Relaxed structures: Ta5Nb2C7

The amount of Cl in Ta5Nb2C7 was varied, by putting it in place of one C atom (site 3 of 4) in cells of 42 and 14 atoms. In each cell the atoms and the lattice relaxed.

Ta5Nb2C7 (R-3m), relaxed in HSE12s:
{"group": "R-3m", "cell": {"a": 3.143, "c": 53.866}, "sites": [["C", "3a", 0, 0, 0], ["C", "6c", 0, 0, 0.1431], ["C", "6c", 0, 0, 0.2857], ["C", "6c", 0, 0, 0.4283], ["Nb", "6c", 0, 0, 0.2144], ["Ta", "3b", 0, 0, 0.5], ["Ta", "6c", 0, 0, 0.0716], ["Ta", "6c", 0, 0, 0.357]]}

Cl substituting for C (site 3 of 4) in Ta5Nb2C7 (R-3m), 4.76% Cl, relaxed in r2SCAN:
{"group": "C2/m", "cell": {"a": 5.526, "b": 9.58, "c": 18.32, "beta": 95.75}, "sites": [["C", "4g", 0, 0.3334, 0], ["C", "4i", 0.0698, 0.5, 0.7129], ["C", "4i", 0.1441, 0, 0.4314], ["C", "4i", 0.2283, 0.5, 0.1458], ["C", "8j", 0.0716, 0.167, 0.7128], ["C", "8j", 0.1434, 0.3334, 0.4305], ["C", "8j", 0.2087, 0.1602, 0.1458], ["Cl", "2a", 0, 0, 0], ["Nb", "4i", 0.2074, 0, 0.6412], ["Nb", "8j", 0.2164, 0.3365, 0.641], ["Ta", "2d", 0, 0.5, 0.5], ["Ta", "4h", 0, 0.1667, 0.5], ["Ta", "4i", 0.0707, 0, 0.2112], ["Ta", "4i", 0.0873, 0.5, 0.92], ["Ta", "8j", 0.074, 0.3331, 0.2228], ["Ta", "8j", 0.1659, 0.193, 0.92]]}

Cl substituting for C (site 3 of 4) in Ta5Nb2C7 (R-3m), 4.76% Cl, relaxed in PBEsol:
{"group": "C2/m", "cell": {"a": 5.492, "b": 9.52, "c": 18.202, "beta": 95.75}, "sites": [["C", "4g", 0, 0.3334, 0], ["C", "4i", 0.0702, 0.5, 0.7125], ["C", "4i", 0.1436, 0, 0.4309], ["C", "4i", 0.2285, 0.5, 0.146], ["C", "8j", 0.0712, 0.1667, 0.7124], ["C", "8j", 0.1434, 0.3334, 0.4303], ["C", "8j", 0.2086, 0.1602, 0.146], ["Cl", "2a", 0, 0, 0], ["Nb", "4i", 0.2101, 0, 0.6409], ["Nb", "8j", 0.2151, 0.3352, 0.6409], ["Ta", "2d", 0, 0.5, 0.5], ["Ta", "4h", 0, 0.1672, 0.5], ["Ta", "4i", 0.0713, 0, 0.213], ["Ta", "4i", 0.0906, 0.5, 0.9203], ["Ta", "8j", 0.0737, 0.3332, 0.2217], ["Ta", "8j", 0.1646, 0.1915, 0.9203]]}

Cl substituting for C (site 3 of 4) in Ta5Nb2C7 (R-3m), 4.76% Cl, relaxed in r2SCAN+SOC:
{"group": "C2/m", "cell": {"a": 5.526, "b": 9.578, "c": 18.316, "beta": 95.75}, "sites": [["C", "4g", 0, 0.3334, 0], ["C", "4i", 0.0699, 0.5, 0.7129], ["C", "4i", 0.1441, 0, 0.4315], ["C", "4i", 0.2285, 0.5, 0.1458], ["C", "8j", 0.0716, 0.1669, 0.7128], ["C", "8j", 0.1434, 0.3334, 0.4306], ["C", "8j", 0.2085, 0.1601, 0.1457], ["Cl", "2a", 0, 0, 0], ["Nb", "4i", 0.2074, 0, 0.6412], ["Nb", "8j", 0.2165, 0.3364, 0.641], ["Ta", "2d", 0, 0.5, 0.5], ["Ta", "4h", 0, 0.1667, 0.5], ["Ta", "4i", 0.0706, 0, 0.2111], ["Ta", "4i", 0.0872, 0.5, 0.92], ["Ta", "8j", 0.074, 0.3331, 0.2227], ["Ta", "8j", 0.166, 0.1931, 0.92]]}

Cl substituting for C (site 3 of 4) in Ta5Nb2C7 (R-3m), 4.76% Cl, relaxed in HSE06:
{"group": "C2/m", "cell": {"a": 5.504, "b": 9.539, "c": 18.25, "beta": 95.74}, "sites": [["C", "4g", 0, 0.3334, 0], ["C", "4i", 0.0702, 0.5, 0.7123], ["C", "4i", 0.1441, 0, 0.4313], ["C", "4i", 0.2275, 0.5, 0.146], ["C", "8j", 0.0714, 0.1668, 0.7122], ["C", "8j", 0.1431, 0.3335, 0.4302], ["C", "8j", 0.2088, 0.1605, 0.1459], ["Cl", "2a", 0, 0, 0], ["Nb", "4i", 0.2067, 0, 0.6413], ["Nb", "8j", 0.2169, 0.3365, 0.6408], ["Ta", "2d", 0, 0.5, 0.5], ["Ta", "4h", 0, 0.1663, 0.5], ["Ta", "4i", 0.0704, 0, 0.2116], ["Ta", "4i", 0.0886, 0.5, 0.9201], ["Ta", "8j", 0.0738, 0.333, 0.223], ["Ta", "8j", 0.1657, 0.1924, 0.9201]]}

Cl substituting for C (site 3 of 4) in Ta5Nb2C7 (R-3m), 4.76% Cl, relaxed in HSE12s:
{"group": "C2/m", "cell": {"a": 5.496, "b": 9.529, "c": 18.216, "beta": 95.73}, "sites": [["C", "4g", 0, 0.3335, 0], ["C", "4i", 0.0701, 0.5, 0.7123], ["C", "4i", 0.1441, 0, 0.4312], ["C", "4i", 0.2277, 0.5, 0.1459], ["C", "8j", 0.0711, 0.1668, 0.7122], ["C", "8j", 0.1432, 0.3334, 0.4302], ["C", "8j", 0.2092, 0.1606, 0.1459], ["Cl", "2a", 0, 0, 0], ["Nb", "4i", 0.207, 0, 0.6414], ["Nb", "8j", 0.2165, 0.3367, 0.6409], ["Ta", "2d", 0, 0.5, 0.5], ["Ta", "4h", 0, 0.1662, 0.5], ["Ta", "4i", 0.0709, 0, 0.2117], ["Ta", "4i", 0.0885, 0.5, 0.9202], ["Ta", "8j", 0.0739, 0.333, 0.223], ["Ta", "8j", 0.165, 0.1924, 0.9202]]}

Cl substituting for C (site 3 of 4) in Ta5Nb2C7 (R-3m), 14.3% Cl, relaxed in r2SCAN:
14
Lattice="-3.1473 0 0 1.5737 -2.7256 0 1.5737 0.9085 19.8603" pbc="T T T"
Cl 0.098 -1.874 0.321
Ta -1.475 -0.966 2.208
C 0.098 -1.874 3.403
Ta 0.098 -0.057 4.754
C -1.475 -0.966 5.996
Nb 0.098 -1.874 7.323
C 0.098 -0.057 8.64
Ta -1.475 -0.966 9.934
C 0.098 -1.874 11.201
Nb 0.098 -0.057 12.483
C 1.672 -0.966 13.831
Ta 0.098 -1.874 15.137
C 0.098 -0.057 16.436
Ta 1.672 -0.966 17.602

Cl substituting for C (site 3 of 4) in Ta5Nb2C7 (R-3m), 14.3% Cl, relaxed in PBEsol:
14
Lattice="-3.1288 0 0 1.5644 -2.7096 0 1.5644 0.9032 19.7055" pbc="T T T"
Cl 0.098 -1.863 0.302
Ta -1.467 -0.96 2.179
C 0.098 -1.863 3.365
Ta 0.098 -0.057 4.699
C -1.467 -0.96 5.949
Nb 0.098 -1.863 7.265
C 0.098 -0.057 8.566
Ta -1.467 -0.96 9.855
C 0.098 -1.863 11.121
Nb 0.098 -0.057 12.395
C 1.662 -0.96 13.728
Ta 0.098 -1.863 15.029
C 0.098 -0.057 16.325
Ta 1.662 -0.96 17.481

Cl substituting for C (site 3 of 4) in Ta5Nb2C7 (R-3m), 14.3% Cl, relaxed in r2SCAN+SOC:
14
Lattice="-3.1465 0 0 1.5732 -2.7249 0 1.5732 0.9083 19.8565" pbc="T T T"
Cl 0.098 -1.874 0.319
Ta -1.475 -0.965 2.209
C 0.098 -1.874 3.403
Ta 0.098 -0.057 4.752
C -1.475 -0.965 5.994
Nb 0.098 -1.874 7.322
C 0.098 -0.057 8.639
Ta -1.475 -0.965 9.931
C 0.098 -1.874 11.198
Nb 0.098 -0.057 12.481
C 1.672 -0.965 13.829
Ta 0.098 -1.874 15.134
C 0.098 -0.057 16.432
Ta 1.672 -0.965 17.597

Cl substituting for C (site 3 of 4) in Ta5Nb2C7 (R-3m), 14.3% Cl, relaxed in HSE06:
14
Lattice="-3.1326 0 0 1.5663 -2.713 0 1.5663 0.9043 19.8013" pbc="T T T"
Cl 0.098 -1.866 0.334
Ta -1.468 -0.961 2.192
C 0.098 -1.866 3.399
Ta 0.098 -0.057 4.749
C -1.468 -0.961 5.989
Nb 0.098 -1.866 7.295
C 0.098 -0.057 8.609
Ta -1.468 -0.961 9.909
C 0.098 -1.866 11.171
Nb 0.098 -0.057 12.442
C 1.664 -0.961 13.778
Ta 0.098 -1.866 15.09
C 0.098 -0.057 16.378
Ta 1.664 -0.961 17.549

Cl substituting for C (site 3 of 4) in Ta5Nb2C7 (R-3m), 14.3% Cl, relaxed in HSE12s:
14
Lattice="-3.1287 0 0 1.5643 -2.7095 0 1.5643 0.9032 19.7687" pbc="T T T"
Cl 0.098 -1.863 0.336
Ta -1.467 -0.96 2.19
C 0.098 -1.863 3.394
Ta 0.098 -0.057 4.742
C -1.467 -0.96 5.981
Nb 0.098 -1.863 7.284
C 0.098 -0.057 8.594
Ta -1.467 -0.96 9.891
C 0.098 -1.863 11.153
Nb 0.098 -0.057 12.422
C 1.662 -0.96 13.753
Ta 0.098 -1.863 15.062
C 0.098 -0.057 16.35
Ta 1.662 -0.96 17.518
